Relaxed structures from a DFT study of interstitial Ag in HfO2 (P21/c)

They can include metastable forms and reference structures, such as a clean host or a free molecule. Learned potentials proposed many of the starting structures, and made any amorphous part.

A periodic cell (AgHf48O96, charge +2, atomic moments summing to 0.9 μB), relaxed in r2SCAN:
145
Lattice="-4.249 10.3634 -5.2171 -4.249 -10.3634 -5.2171 -6.8419 0 10.4537" pbc="T T T"
Hf -7.662 0.121 -8.913
Ag -6.374 2.592 -7.826
O -8.694 -1.346 -7.721
O -6.864 -4.326 -7.018
O -6.938 0.799 -6.923
Hf -10.295 -0.244 -6.743
Hf -8.034 -2.819 -6.295
Hf -8.299 2.375 -6.107
O -6.31 -1.734 -6.025
O -6.422 3.537 -5.973
O -4.521 1.274 -5.368
O -4.454 -9.116 -5.301
O -4.491 -3.932 -5.327
O -9.716 1.207 -5.263
O -4.481 6.453 -5.333
O -9.112 -1.266 -5.108
O -7.293 -3.463 -4.409
O -7.347 1.733 -4.376
O -7.291 6.888 -4.416
Hf -5.59 -7.557 -4.11
Hf -10.683 -2.377 -4.125
Hf -5.582 -2.375 -4.127
Hf -5.571 2.797 -4.112
Hf -5.597 7.972 -4.132
Hf -8.477 -4.964 -3.69
Hf -3.385 -4.92 -3.71
Hf -8.476 0.172 -3.66
Hf -3.349 0.221 -3.696
Hf -8.465 5.399 -3.67
Hf -3.344 5.396 -3.691
O -6.753 -6.044 -3.406
O -11.862 -0.862 -3.405
O -6.744 -0.876 -3.412
O -6.752 4.303 -3.416
O -4.943 -9.038 -2.677
O -10.04 -3.844 -2.713
O -4.926 -3.846 -2.718
O -10.026 1.333 -2.705
O -4.923 1.331 -2.732
O -4.92 6.509 -2.726
O -9.552 -1.336 -2.486
O -4.428 -1.341 -2.495
O -9.563 3.849 -2.493
O -4.432 3.837 -2.504
O -4.466 -6.522 -2.445
O -7.741 -4.311 -1.792
O -2.592 -4.313 -1.824
O -7.703 0.838 -1.796
O -12.836 0.878 -1.782
O -2.611 0.874 -1.805
O -7.727 6.043 -1.793
Hf -6.049 -5.385 -1.511
Hf -11.124 -0.217 -1.528
Hf -5.983 -0.235 -1.515
Hf -5.99 4.972 -1.525
Hf -8.904 -2.802 -1.067
Hf -3.785 -2.813 -1.084
Hf -8.818 2.372 -1.14
Hf -3.782 2.375 -1.076
Hf -8.906 7.558 -1.072
O -7.182 -6.926 -0.788
O -12.297 -1.707 -0.782
O -7.176 -1.728 -0.8
O -2.068 -1.727 -0.806
O -7.131 3.442 -0.824
O -2.05 3.45 -0.79
O -7.186 8.624 -0.8
O -10.407 1.273 -0.152
O -10.476 -3.914 -0.099
O -5.35 -3.94 -0.107
O -5.344 1.249 -0.112
O -10.476 6.448 -0.09
O -5.355 6.437 -0.111
O -9.996 -6.43 0.131
O -4.863 -1.268 0.118
O -9.99 -1.241 0.126
O -4.855 3.928 0.119
O -9.872 3.974 0.065
O -4.933 -6.455 0.171
O -8.209 -8.623 0.844
O -13.271 -3.454 0.826
O -8.163 -3.453 0.82
O -13.167 1.645 0.775
O -8.157 1.744 0.807
O -3.039 1.715 0.816
O -8.154 6.921 0.819
Hf -11.289 2.806 0.91
Hf -11.554 -2.369 1.103
Hf -6.436 -2.38 1.086
Hf -6.426 2.809 1.094
Hf -6.521 -7.554 1.159
Hf -9.357 -4.947 1.534
Hf -9.29 0.204 1.531
Hf -4.23 0.214 1.529
Hf -9.293 5.426 1.545
O -12.65 4.384 1.724
O -7.636 -6.019 1.815
O -12.747 -0.868 1.843
O -7.598 -0.87 1.812
O -2.509 -0.879 1.807
O -7.595 4.325 1.806
O -10.911 -3.841 2.515
O -5.788 -3.846 2.506
O -10.873 1.34 2.465
O -5.792 1.335 2.5
O -10.895 6.528 2.523
O -10.414 -1.335 2.738
O -5.299 -1.338 2.733
O -5.298 3.846 2.737
O -10.397 3.856 2.696
O -10.419 9.037 2.746
O -10.416 -6.512 2.751
O -8.596 -4.306 3.432
O -8.586 0.862 3.425
O -3.496 0.857 3.431
O -8.582 6.061 3.43
Hf -11.99 -5.402 3.715
Hf -6.863 -5.354 3.68
Hf -11.954 -0.261 3.729
Hf -6.862 -0.218 3.71
Hf -6.861 4.968 3.708
Hf -11.927 5.06 3.715
Hf -9.768 -7.978 4.131
Hf -9.757 -2.807 4.146
Hf -9.749 2.376 4.129
Hf -4.664 2.372 4.143
Hf -9.743 7.573 4.151
O -7.992 -6.915 4.395
O -8.046 -1.719 4.428
O -8.051 3.467 4.42
O -6.236 1.254 5.117
O -5.735 -1.255 5.348
O -10.849 -1.249 5.346
O -10.886 3.934 5.32
O -10.818 -6.456 5.388
O -10.858 9.093 5.352
O -9.03 -3.447 6.044
O -9.041 1.732 6.027
Hf -7.305 -2.363 6.314
Hf -7.309 2.807 6.312
Hf -5.1 0.21 6.762
O -8.476 -0.856 7.038
O -8.48 4.308 7.041
O -6.658 1.345 7.741
Hf -7.746 -0.214 8.928

A periodic cell (AgHf24O48, charge -2, atomic moments summing to 0.8 μB), relaxed in r2SCAN:
73
Lattice="5.9776 -5.1817 -5.2301 5.9776 5.1817 -5.2301 3.3847 0 10.4407" pbc="T T T"
O 8.556 0.875 -7.05
Hf 10.209 -0.257 -6.697
Hf 7.284 2.36 -6.372
Hf 7.323 -2.872 -6.298
O 9.012 -1.723 -5.94
O 10.866 1.251 -5.352
O 6.257 -1.352 -5.088
O 11.37 -1.287 -5.107
O 6.261 3.884 -5.108
O 8.083 -3.509 -4.409
O 8.067 1.71 -4.449
Hf 9.765 2.807 -4.181
Hf 9.78 -2.383 -4.116
Hf 6.886 0.199 -3.714
Hf 12.006 0.232 -3.748
O 8.581 -0.894 -3.418
O 10.403 1.34 -2.782
O 5.311 -3.874 -2.732
O 5.322 1.342 -2.731
O 5.811 -1.346 -2.501
O 10.874 -1.258 -2.509
O 5.837 3.856 -2.491
O 12.771 0.93 -1.949
O 7.615 -4.338 -1.795
O 2.565 0.888 -1.84
O 7.624 0.868 -1.845
Hf 4.248 -0.216 -1.547
Hf 9.324 -0.207 -1.538
Hf 6.456 -2.809 -1.108
Hf 6.461 2.359 -1.105
O 8.208 3.419 -0.878
O 3.059 -1.717 -0.841
O 8.152 -1.736 -0.838
O 12.876 -1.066 -0.351
O 10.053 1.264 -0.209
O 4.889 1.261 -0.106
O 10.348 -1.265 0.144
O 5.366 -1.234 0.096
O 7.272 1.653 0.732
O 7.133 -3.38 0.784
O 12.339 1.694 0.761
Hf 8.988 2.825 1
Hf 8.881 -2.408 1.11
Hf 11.271 0.14 1.454
Hf 0.899 0.183 1.525
Hf 6.016 0.219 1.559
O 7.845 4.494 1.578
O 2.633 -0.87 1.788
O 7.743 -0.874 1.811
O 12.811 -1.043 2.044
O 9.739 1.234 2.363
O 9.587 -3.868 2.494
O 4.39 1.334 2.521
O 10.226 3.881 2.616
O 4.926 -1.372 2.666
O 10.058 -1.408 2.745
Ag 7.843 2.272 3.298
O 6.578 0.548 3.566
Hf 8.423 4.873 3.635
Hf 8.515 -0.365 3.716
Hf 3.391 -0.215 3.678
Hf 5.6 -2.832 4.062
Hf 5.491 2.479 4.211
O 7.379 -1.857 4.39
O 9.162 -3.994 5.106
O 9.21 1.089 5.128
O 3.97 1.252 5.131
O 4.573 -1.243 5.252
O 6.35 1.74 5.99
Hf 8.065 -2.423 6.306
Hf 8.025 2.853 6.257
Hf 5.171 0.208 6.715
O 6.932 -0.857 6.97

A periodic cell (AgHf48O96, charge -2, atomic moments summing to 0.8 μB), relaxed in r2SCAN:
145
Lattice="-4.249 10.3634 -5.2171 -4.249 -10.3634 -5.2171 -6.8419 0 10.4537" pbc="T T T"
Hf -7.575 0.206 -8.919
O -9.143 1.306 -7.942
O -8.65 -1.37 -7.716
O -6.798 -4.307 -7.059
O -6.841 0.857 -7.025
Hf -10.23 -0.242 -6.745
Hf -7.99 -2.85 -6.334
Hf -8.034 2.349 -6.301
O -6.296 -1.717 -6.024
O -6.364 3.451 -6.021
O -6.326 -6.893 -5.917
O -4.439 6.426 -5.389
O -4.475 -9.11 -5.343
O -4.474 -3.932 -5.312
O -9.607 1.235 -5.33
O -4.547 1.23 -5.3
O -9.101 -1.273 -5.098
O -4.162 3.911 -5.062
O -7.252 -3.481 -4.441
O -7.318 1.691 -4.411
O -7.257 6.874 -4.429
Hf -5.567 -7.565 -4.102
Hf -10.676 -2.384 -4.135
Hf -5.566 -2.382 -4.138
Hf -5.619 2.773 -4.099
Hf -5.519 7.942 -4.145
Hf -3.18 5.305 -3.784
Hf -8.465 -4.974 -3.685
Hf -3.351 -4.976 -3.68
Hf -8.473 0.189 -3.685
Hf -3.364 0.201 -3.706
Hf -8.456 5.384 -3.697
O -6.718 -6.046 -3.395
O -11.842 -0.876 -3.406
O -6.744 -0.89 -3.405
O -6.766 4.285 -3.404
O -4.854 6.457 -2.779
O -4.908 -3.85 -2.718
O -9.996 -3.819 -2.724
O -10.02 1.329 -2.716
O -4.926 1.302 -2.715
O -4.432 -6.533 -2.477
O -9.54 -1.326 -2.47
O -4.424 -1.344 -2.495
O -9.541 3.832 -2.489
O -4.429 3.804 -2.499
O -7.679 -4.282 -1.811
O -2.607 -4.321 -1.808
O -12.819 0.881 -1.811
O -7.705 0.86 -1.807
O -2.6 0.854 -1.803
O -7.686 6.047 -1.828
Hf -6.001 -5.407 -1.518
Hf -11.109 -0.218 -1.509
Hf -5.993 -0.225 -1.517
Hf -5.955 4.953 -1.55
Hf -8.896 -2.831 -1.079
Hf -3.765 -2.812 -1.084
Hf -8.88 2.361 -1.074
Hf -3.762 2.366 -1.087
Hf -8.864 7.524 -1.096
O -7.179 -6.899 -0.796
O -12.289 -1.685 -0.771
O -7.175 -1.724 -0.792
O -2.041 -1.737 -0.822
O -7.163 3.453 -0.833
O -7.163 8.641 -0.816
O -10.446 -3.936 -0.1
O -5.33 -3.934 -0.116
O -10.46 1.246 -0.106
O -5.314 1.249 -0.133
O -10.448 6.397 -0.123
O -5.332 6.439 -0.142
O -9.995 -6.469 0.137
O -4.869 -6.451 0.122
O -9.962 -1.267 0.138
O -4.852 -1.275 0.113
O -9.967 3.893 0.12
O -4.822 3.94 0.08
O -8.138 -8.652 0.801
O -8.133 -3.494 0.807
O -13.241 -3.447 0.805
O -13.249 1.702 0.807
O -8.122 1.67 0.793
O -3.008 1.691 0.807
O -8.148 6.947 0.759
Hf -6.394 2.842 1.049
Hf -6.435 -7.572 1.084
Hf -11.53 -2.388 1.097
Hf -6.425 -2.402 1.077
Hf -11.532 2.797 1.106
Hf -9.34 -4.997 1.528
Hf -4.163 0.192 1.514
Hf -9.322 5.427 1.493
Hf -9.323 0.188 1.559
O -7.537 4.501 1.653
O -7.608 -6.073 1.809
O -12.707 -0.875 1.821
O -7.59 -0.903 1.814
O -2.458 -0.922 1.804
O -12.738 4.279 1.828
O -10.901 -3.883 2.508
O -5.777 -3.883 2.485
O -5.665 1.244 2.462
O -10.892 1.344 2.504
O -10.928 6.529 2.488
O -10.428 -1.392 2.727
O -5.278 -1.39 2.722
O -10.393 3.914 2.728
O -5.156 3.893 2.684
O -10.403 9.04 2.735
O -10.369 -6.494 2.767
O -8.545 6.215 3.279
O -8.581 -4.337 3.419
O -3.412 0.872 3.407
Ag -7.502 2.354 3.387
O -8.743 0.562 3.543
Hf -6.864 -5.426 3.694
Hf -6.849 -0.362 3.727
Hf -11.954 -0.218 3.708
Hf -6.976 4.943 3.691
Hf -11.996 4.95 3.707
Hf -11.956 -5.441 3.777
Hf -9.754 -7.996 4.129
Hf -9.767 -2.85 4.138
Hf -4.655 2.375 4.117
Hf -9.752 7.566 4.12
Hf -9.861 2.506 4.274
O -8.037 -6.911 4.432
O -8.002 -1.852 4.408
O -8.544 4.273 4.969
O -6.139 1.109 5.123
O -10.824 -1.277 5.34
O -10.835 9.11 5.346
O -10.827 -6.458 5.378
O -5.724 -1.333 5.35
O -9.016 -3.493 6.041
O -9.088 1.755 6.09
Hf -7.302 -2.402 6.325
Hf -7.38 2.84 6.261
Hf -5.071 0.208 6.744
O -8.464 -0.87 7.009
O -8.525 4.118 7.327
O -6.651 1.345 7.711
Hf -7.721 -0.207 8.916

A periodic cell (AgHf24O48, charge +1), relaxed in r2SCAN:
73
Lattice="5.9776 -5.1817 -5.2301 5.9776 5.1817 -5.2301 3.3847 0 10.4407" pbc="T T T"
O 8.45 0.862 -7.026
Hf 10.165 -0.219 -6.778
Hf 7.302 -2.837 -6.366
Hf 7.296 2.404 -6.353
O 9.034 -1.759 -6.062
O 10.772 1.223 -5.284
O 11.4 -1.25 -5.17
O 6.238 -1.241 -5.099
O 6.19 3.931 -5.136
O 8.206 -3.696 -4.601
O 7.988 1.831 -4.43
Hf 9.942 -2.403 -4.275
Hf 9.729 2.836 -4.106
Hf 6.873 0.332 -3.775
Hf 11.962 0.201 -3.667
O 8.785 -0.632 -3.597
Ag 7.568 -2.328 -3.101
O 5.304 1.343 -2.776
O 5.243 -3.874 -2.704
O 10.417 1.373 -2.701
O 5.707 -1.348 -2.46
O 10.912 -1.344 -2.531
O 5.773 3.836 -2.532
O 2.507 0.896 -1.894
O 7.617 0.853 -1.857
O 7.556 -4.333 -1.766
O 12.708 0.862 -1.795
Hf 4.181 -0.203 -1.555
Hf 9.353 -0.18 -1.542
Hf 14.429 -0.206 -1.547
Hf 6.481 2.373 -1.141
Hf 6.306 -2.845 -0.915
O 3.037 -1.699 -0.807
O 8.102 -1.696 -0.812
O 8.177 3.443 -0.826
O 4.922 1.258 -0.174
O 9.97 1.256 -0.13
O 10.453 -1.253 0.079
O 5.322 -1.266 0.151
O 7.175 1.728 0.783
O 12.267 1.732 0.801
O 7.151 -3.452 0.853
Hf 8.904 -2.366 1.064
Hf 8.887 2.813 1.076
Hf 0.847 0.145 1.526
Hf 6.03 0.207 1.523
Hf 11.098 0.216 1.504
O 7.731 -0.872 1.797
O 12.815 -0.87 1.781
O 7.716 4.321 1.796
O 2.57 -0.89 1.851
O 9.533 -3.843 2.473
O 4.448 1.337 2.455
O 9.54 1.34 2.469
O 4.913 -1.312 2.733
O 10.036 -1.339 2.703
O 10.029 3.863 2.704
O 6.751 0.863 3.401
Hf 3.341 -0.208 3.699
Hf 8.469 -0.217 3.683
Hf 5.564 -2.787 4.135
Hf 5.573 2.369 4.109
O 7.303 -1.728 4.406
O 7.28 3.46 4.387
O 9.135 -3.906 5.113
O 3.98 1.271 5.083
O 9.113 1.274 5.065
O 4.481 -1.253 5.326
O 6.298 1.722 5.987
Hf 7.991 -2.379 6.302
Hf 7.999 2.809 6.274
Hf 5.124 0.219 6.707
O 6.837 -0.864 7.001

A periodic cell (AgHf24O48, charge +3), relaxed in HSE06:
73
Lattice="5.9776 -5.1817 -5.2301 5.9776 5.1817 -5.2301 3.3847 0 10.4407" pbc="T T T"
O 8.431 0.838 -7.069
Hf 10.143 -0.221 -6.839
O 9.057 -1.767 -6.081
O 10.697 1.207 -5.295
O 11.444 -1.209 -5.245
O 6.183 3.897 -5.164
O 6.233 -1.279 -5.126
O 8.126 -3.477 -4.395
Hf 10.061 -2.39 -4.377
O 7.973 1.712 -4.435
Hf 9.645 2.814 -4.113
Hf 6.775 0.237 -3.763
Hf 11.997 0.219 -3.699
O 8.602 -0.914 -3.51
O 5.282 1.328 -2.782
O 5.262 -3.859 -2.712
Ag 8.081 -2.591 -2.654
O 10.388 1.342 -2.727
O 10.899 -1.325 -2.598
O 5.774 3.84 -2.582
O 5.733 -1.349 -2.498
O 7.636 0.838 -1.885
O 7.56 -4.267 -1.799
O 2.448 0.869 -1.793
O 12.71 0.867 -1.833
Hf 4.146 -0.211 -1.573
Hf 14.433 -0.217 -1.571
Hf 9.402 -0.106 -1.555
Hf 6.518 2.367 -1.198
Hf 6.1 -2.793 -0.933
O 8.037 -1.705 -0.913
O 8.189 3.469 -0.874
O 3.028 -1.758 -0.829
O 4.929 1.254 -0.212
O 9.979 1.285 -0.144
O 10.392 -1.245 0.029
O 5.256 -1.255 0.133
O 7.156 1.756 0.749
O 7.105 -3.418 0.771
O 12.277 1.732 0.776
Hf 8.897 -2.412 1.049
Hf 8.888 2.818 1.06
Hf 0.784 0.105 1.476
Hf 6.04 0.207 1.495
Hf 11.092 0.215 1.472
O 7.737 -0.872 1.715
O 12.815 -0.868 1.735
O 2.55 -0.839 1.806
O 7.731 4.342 1.761
O 4.453 1.348 2.418
O 9.526 1.332 2.448
O 9.521 -3.832 2.46
O 10.026 -1.351 2.672
O 4.901 -1.33 2.703
O 10.021 3.848 2.684
O 6.731 0.846 3.374
Hf 8.458 -0.212 3.643
Hf 3.408 -0.236 3.685
Hf 5.595 -2.78 4.118
Hf 10.65 -2.773 4.082
Hf 5.568 2.378 4.079
Hf 10.658 2.363 4.073
O 7.317 -1.734 4.38
O 7.271 3.448 4.356
O 3.952 1.277 5.046
O 9.154 -3.937 5.104
O 9.078 1.236 5.058
O 4.491 -1.238 5.303
O 6.253 1.733 5.983
Hf 7.975 2.778 6.244
Hf 8.001 -2.378 6.284
Hf 5.111 0.211 6.718
O 6.838 -0.847 6.988

A periodic cell (AgHf24O48, charge +2, net moment 1 μB), relaxed in HSE06:
73
Lattice="5.9776 -5.1817 -5.2301 5.9776 5.1817 -5.2301 3.3847 0 10.4407" pbc="T T T"
O 8.438 0.843 -7.065
Hf 10.158 -0.215 -6.84
Hf 7.274 -2.798 -6.365
Hf 7.279 2.373 -6.368
O 9.057 -1.766 -6.117
O 10.712 1.215 -5.299
O 11.428 -1.216 -5.24
O 6.187 3.909 -5.166
O 6.236 -1.28 -5.126
O 8.131 -3.529 -4.495
Hf 10.011 -2.385 -4.384
O 7.969 1.752 -4.438
Hf 9.661 2.818 -4.115
Hf 6.816 0.239 -3.768
Hf 11.982 0.213 -3.699
O 8.656 -0.82 -3.562
O 5.288 1.325 -2.786
O 5.264 -3.849 -2.72
Ag 8.08 -2.59 -2.655
O 10.392 1.349 -2.727
O 10.898 -1.334 -2.588
O 5.77 3.832 -2.582
O 5.745 -1.348 -2.498
O 7.628 0.841 -1.883
O 2.462 0.868 -1.838
O 12.702 0.857 -1.825
O 7.507 -4.362 -1.749
Hf 4.159 -0.209 -1.582
Hf 14.429 -0.216 -1.571
Hf 9.381 -0.128 -1.558
Hf 6.501 2.363 -1.194
Hf 6.151 -2.799 -0.925
O 8.193 3.429 -0.871
O 3.033 -1.746 -0.834
O 8.031 -1.654 -0.814
O 4.921 1.253 -0.212
O 9.975 1.272 -0.143
O 10.415 -1.252 0.035
O 5.264 -1.254 0.133
O 7.106 -3.418 0.808
O 7.153 1.744 0.755
O 12.269 1.739 0.779
Hf 8.888 -2.385 1.056
Hf 8.883 2.808 1.059
Hf 0.804 0.127 1.479
Hf 6.026 0.208 1.503
Hf 11.095 0.215 1.473
O 12.823 -0.858 1.726
O 7.722 -0.87 1.759
O 2.557 -0.842 1.804
O 7.724 4.337 1.756
O 4.44 1.347 2.419
O 9.52 -3.839 2.459
O 9.527 1.331 2.45
O 4.896 -1.326 2.707
O 10.027 -1.344 2.673
O 10.02 3.849 2.681
O 6.728 0.851 3.382
Hf 3.369 -0.239 3.689
Hf 8.457 -0.215 3.654
Hf 5.579 -2.784 4.117
Hf 5.566 2.377 4.081
O 7.307 -1.734 4.382
O 7.278 3.442 4.353
O 3.948 1.279 5.047
O 9.132 -3.931 5.097
O 9.089 1.24 5.057
O 4.48 -1.241 5.305
O 6.262 1.733 5.98
Hf 7.99 2.783 6.245
Hf 8.003 -2.378 6.281
Hf 5.113 0.214 6.708
O 6.842 -0.852 6.98

A periodic cell (AgHf24O48, charge +1), relaxed in HSE06:
73
Lattice="5.9776 -5.1817 -5.2301 5.9776 5.1817 -5.2301 3.3847 0 10.4407" pbc="T T T"
O 8.46 0.857 -7.031
Hf 10.153 -0.215 -6.712
Hf 7.286 -2.775 -6.311
Hf 7.319 2.387 -6.323
O 9.022 -1.741 -5.997
O 10.865 1.247 -5.32
O 6.22 -1.22 -5.157
O 11.331 -1.249 -5.082
O 6.21 3.93 -5.083
O 8.088 1.704 -4.475
O 7.855 -3.233 -4.259
Hf 9.811 2.738 -4.151
Hf 9.764 -2.262 -4.081
Hf 6.908 0.242 -3.75
Hf 12.022 0.217 -3.688
Hf 6.692 -4.995 -3.578
O 8.649 -0.764 -3.424
O 5.341 1.327 -2.775
O 5.236 -3.84 -2.681
O 10.447 1.342 -2.717
O 5.865 -1.369 -2.575
O 10.906 -1.317 -2.481
O 5.733 3.847 -2.453
O 7.603 -4.349 -1.795
O 2.56 0.892 -1.811
O 7.622 0.893 -1.821
O 12.742 0.872 -1.804
Hf 4.356 -0.251 -1.711
Hf 9.34 -0.184 -1.502
Hf 14.448 -0.219 -1.524
Hf 6.472 -2.808 -1.076
Hf 6.477 2.387 -1.07
O 3.105 -1.736 -0.855
O 8.188 -1.73 -0.827
O 8.152 3.487 -0.732
O 4.947 1.241 -0.161
O 9.994 1.274 -0.115
O 5.41 -1.281 0.076
O 10.48 -1.251 0.114
Ag 3.09 0.26 0.476
O 7.204 -3.459 0.805
O 7.204 1.729 0.814
O 12.304 1.731 0.789
Hf 8.923 -2.375 1.083
Hf 8.919 2.81 1.108
Hf 6.052 0.209 1.513
Hf 11.134 0.22 1.51
O 7.753 -0.86 1.787
O 12.845 -0.864 1.805
O 7.744 4.311 1.831
O 2.449 -1.101 1.973
O 9.571 -3.844 2.509
O 4.421 1.347 2.473
O 9.565 1.339 2.493
O 4.907 -1.316 2.7
O 10.051 -1.336 2.716
O 10.061 3.863 2.731
O 6.741 0.865 3.407
Hf 3.356 -0.243 3.738
Hf 8.48 -0.194 3.681
Hf 5.592 -2.796 4.133
Hf 5.573 2.374 4.132
O 7.315 -1.73 4.382
O 7.293 3.453 4.415
O 9.112 -3.936 5.12
O 4.008 1.251 5.116
O 9.133 1.28 5.086
O 4.508 -1.252 5.34
O 6.311 1.719 6.018
Hf 8.06 -2.39 6.252
Hf 8.013 2.798 6.292
Hf 5.14 0.221 6.753
O 6.892 -0.863 6.964

A periodic cell (AgHf24O48, net moment 1 μB), relaxed in HSE06:
73
Lattice="5.9776 -5.1817 -5.2301 5.9776 5.1817 -5.2301 3.3847 0 10.4407" pbc="T T T"
O 8.434 0.858 -7.024
Hf 10.178 -0.206 -6.772
Hf 7.318 -2.838 -6.375
Hf 7.296 2.412 -6.351
O 9.035 -1.751 -6.06
O 10.786 1.231 -5.292
O 11.415 -1.248 -5.183
O 6.239 -1.205 -5.137
O 6.195 3.96 -5.143
O 7.994 1.822 -4.432
Hf 9.954 -2.416 -4.294
Hf 9.749 2.834 -4.119
Hf 6.869 0.322 -3.771
Hf 11.984 0.221 -3.699
O 8.79 -0.656 -3.599
Ag 7.556 -2.344 -3.23
O 5.319 1.368 -2.788
O 5.149 -3.893 -2.682
O 10.431 1.367 -2.71
O 10.931 -1.344 -2.551
O 5.647 -1.271 -2.456
O 5.775 3.849 -2.539
O 2.522 0.941 -1.971
O 7.627 0.847 -1.866
O 12.728 0.872 -1.823
O 7.539 -4.426 -1.705
Hf 9.367 -0.192 -1.563
Hf 14.451 -0.196 -1.561
Hf 4.158 -0.185 -1.544
Hf 6.497 2.384 -1.164
Hf 6.338 -2.819 -1
O 3.028 -1.69 -0.803
O 8.13 -1.694 -0.828
O 8.212 3.407 -0.838
O 4.966 1.266 -0.191
O 9.988 1.25 -0.14
O 5.323 -1.255 0.14
O 10.473 -1.252 0.063
O 2.337 1.403 0.528
O 7.162 -3.436 0.824
O 7.189 1.73 0.777
O 12.294 1.722 0.786
Hf 8.909 -2.366 1.042
Hf 8.899 2.808 1.065
Hf 6.041 0.202 1.508
Hf 11.113 0.219 1.498
Hf 0.875 0.218 1.553
O 7.743 -0.871 1.787
O 12.807 -0.881 1.783
O 7.734 4.328 1.772
O 2.585 -0.895 1.851
O 4.461 1.331 2.443
O 9.543 -3.844 2.452
O 9.546 1.342 2.462
O 4.938 -1.32 2.719
O 10.043 -1.343 2.682
O 10.038 3.867 2.692
O 6.765 0.866 3.387
Hf 3.347 -0.217 3.687
Hf 8.484 -0.216 3.673
Hf 5.587 -2.789 4.13
Hf 5.588 2.374 4.09
O 7.315 -1.721 4.404
O 7.292 3.477 4.371
O 9.15 -3.893 5.085
O 3.998 1.274 5.062
O 9.117 1.29 5.059
O 4.49 -1.256 5.307
O 6.324 1.723 5.95
Hf 8.04 -2.378 6.311
Hf 8.019 2.836 6.267
Hf 5.141 0.226 6.674
O 6.822 -0.878 6.99

A periodic cell (AgHf24O48, charge -1), relaxed in HSE06:
73
Lattice="5.9776 -5.1817 -5.2301 5.9776 5.1817 -5.2301 3.3847 0 10.4407" pbc="T T T"
O 8.425 0.849 -7.01
Hf 10.182 -0.211 -6.761
Hf 7.332 -2.869 -6.322
Hf 7.293 2.42 -6.348
O 9.001 -1.747 -6.007
O 10.799 1.232 -5.299
O 11.383 -1.26 -5.169
O 6.169 -1.12 -5.14
O 6.193 3.986 -5.145
O 7.987 1.841 -4.433
Hf 9.907 -2.488 -4.283
Hf 9.767 2.829 -4.117
Hf 6.851 0.363 -3.756
Hf 11.974 0.214 -3.711
O 8.789 -0.584 -3.581
Ag 7.501 -2.256 -3.358
O 5.312 1.398 -2.784
O 5.135 -3.89 -2.663
O 10.44 1.369 -2.707
O 10.912 -1.357 -2.555
O 5.77 3.866 -2.533
O 5.629 -1.241 -2.411
O 2.553 1.048 -2.093
O 7.622 0.874 -1.85
O 12.726 0.868 -1.831
O 7.531 -4.48 -1.651
Hf 9.35 -0.194 -1.57
Hf 14.456 -0.192 -1.565
Hf 4.088 -0.146 -1.495
Hf 6.493 2.413 -1.156
Hf 6.365 -2.835 -1.059
O 3.027 -1.703 -0.802
O 8.126 -1.696 -0.837
O 8.222 3.395 -0.809
O 5.017 1.271 -0.189
O 9.992 1.245 -0.132
O 10.468 -1.258 0.072
O 5.323 -1.263 0.153
O 2.507 1.068 0.315
O 7.155 -3.432 0.817
O 7.203 1.729 0.798
O 12.303 1.709 0.797
Hf 8.904 -2.373 1.047
Hf 8.904 2.804 1.076
Hf 6.049 0.193 1.5
Hf 11.108 0.21 1.509
Hf 0.968 0.295 1.543
O 7.749 -0.875 1.789
O 12.786 -0.9 1.809
O 7.728 4.325 1.767
O 2.589 -0.951 1.909
O 9.532 -3.86 2.444
O 4.457 1.296 2.447
O 9.547 1.336 2.469
O 10.038 -1.36 2.701
O 4.958 -1.33 2.73
O 10.042 3.87 2.69
O 6.765 0.87 3.379
Hf 3.354 -0.236 3.703
Hf 8.48 -0.208 3.679
Hf 5.596 -2.799 4.141
Hf 5.59 2.378 4.079
O 7.302 -1.719 4.413
O 7.277 3.5 4.369
O 9.126 -3.886 5.067
O 4.003 1.279 5.061
O 9.108 1.335 5.055
O 4.495 -1.261 5.307
O 6.352 1.714 5.9
Hf 8.054 -2.369 6.337
Hf 8.032 2.865 6.262
Hf 5.15 0.245 6.648
O 6.806 -0.885 7.014

A periodic cell (AgHf24O48, charge -2, net moment 1 μB), relaxed in HSE06:
73
Lattice="5.9776 -5.1817 -5.2301 5.9776 5.1817 -5.2301 3.3847 0 10.4407" pbc="T T T"
O 8.384 0.783 -6.983
Hf 10.186 -0.209 -6.754
Hf 7.275 2.378 -6.321
Hf 7.401 -2.915 -6.241
O 9.081 -1.765 -5.969
O 10.783 1.247 -5.277
O 11.467 -1.172 -5.199
O 6.175 -1.179 -5.131
O 6.111 3.874 -5.127
O 7.959 1.804 -4.382
Hf 10.063 -2.327 -4.194
Hf 4.666 -2.355 -4.061
Hf 9.747 2.797 -4.116
Hf 6.834 0.261 -3.703
Hf 12.013 0.291 -3.709
O 8.758 -0.632 -3.504
Ag 7.617 -2.52 -3.428
O 5.347 1.384 -2.772
O 5.086 -3.873 -2.65
O 10.431 1.378 -2.69
O 10.961 -1.295 -2.549
O 5.75 3.851 -2.542
O 5.576 -1.196 -2.393
O 2.724 1.373 -2.324
O 7.611 0.848 -1.798
O 12.738 0.921 -1.827
O 7.482 -4.464 -1.674
Hf 9.34 -0.189 -1.541
Hf 14.454 -0.191 -1.528
Hf 3.876 -0.091 -1.465
Hf 6.461 2.383 -1.166
Hf 6.307 -2.769 -1.094
O 8.14 -1.72 -0.863
O 3.074 -1.862 -0.832
O 8.201 3.384 -0.834
O 2.132 0.491 -0.232
O 4.911 1.305 -0.159
O 9.97 1.255 -0.114
O 10.463 -1.259 0.074
O 5.291 -1.249 0.177
O 7.158 -3.396 0.805
O 7.157 1.746 0.781
O 12.262 1.729 0.829
Hf 8.903 -2.37 1.055
Hf 8.881 2.812 1.085
Hf 0.901 0.167 1.477
Hf 6.016 0.191 1.494
Hf 11.096 0.201 1.527
O 7.726 -0.877 1.77
O 12.773 -0.917 1.804
O 7.732 4.345 1.773
O 2.599 -0.909 1.873
O 4.448 1.344 2.448
O 9.544 -3.883 2.473
O 9.529 1.341 2.473
O 10.006 -1.368 2.697
O 10.03 3.861 2.729
O 4.93 -1.306 2.754
O 6.783 0.89 3.313
Hf 3.287 -0.213 3.7
Hf 8.477 -0.237 3.683
Hf 5.59 2.36 4.052
Hf 5.574 -2.776 4.169
O 7.236 3.514 4.374
O 7.25 -1.664 4.463
O 9.005 -3.901 5.112
O 3.979 1.29 5.063
O 9.096 1.264 5.07
O 4.445 -1.241 5.327
O 6.382 1.595 5.747
Hf 7.967 2.785 6.287
Hf 5.118 0.282 6.661
O 6.717 -0.888 7.087
